Ge3Si3C (Cm)

The starting structure is that of Ge (Fd-3m), with 3/7 of the Ge replaced by Si and 1/7 of the Ge replaced by C in one ordered arrangement.

Method
GPAW relaxed the cell in PBEsol, with GPAW's PBE PAW data sets, plane waves to 500 eV, Gaussian smearing of 0.1 eV. A copy was also relaxed with the machine-learned potential PET-MAD-S 1.6.

Computing times, on virtual CPUs of a shared server
Method | k-points | One run
PBEsol (GPAW) | 9×9×3 | 2.5 min on 8 CPUs
PET-MAD-S 1.6 | n/a | under 1 s on 1 CPU
One run is the wall time to compute the 14-atom cell from scratch, at fixed geometry with those k-points, plus any analysis of its bands, orbitals and charges, which differs between methods.

The density of states is a broadened average over interpolated bands, and can be 20% or more from the value at the Fermi level itself. The formation energy's elemental references include diamond-cubic C.

Properties
Method | Formation energy (eV/atom) | Volume per atom (Å³) | Bulk modulus (GPa) | Density of states within 0.4 eV of E_F (states/eV per atom)
PBEsol | 0.223 | 18.01 | n/a | 0.08
PET-MAD-S 1.6 | 0.225 | 17.99 | 96 | n/a

It has no band gap in PBEsol, and the states at the Fermi level are mainly Ge p and Si p.

Stability
At 0 K, PET-MAD-S 1.6 finds no imaginary vibration in a supercell of 56 atoms. In PBEsol it is unstable against its elements.

Structure
Monoclinic, Cm (No. 8), with a = 12.327 Å, b = 3.681 Å, c = 11.168 Å, β = 95.5°
C 2a (0.1342, 0, 0.5672), 2a (0.7491, 0, 0.2514)
Si 2a (0.9984, 0, 0.0148), 2a (0.4699, 0, 0.1328), 2a (0.6033, 0, 0.2980), 2a (0.0543, 0, 0.4106), 2a (0.6110, 0, 0.6430), 2a (0.1768, 0, 0.9691)
Ge 2a (0.7045, 0, 0.8436), 2a (0.2805, 0, 0.1651), 2a (0.8492, 0, 0.4057), 2a (0.2923, 0, 0.5271), 2a (0.4297, 0, 0.6966), 2a (0.8968, 0, 0.8249)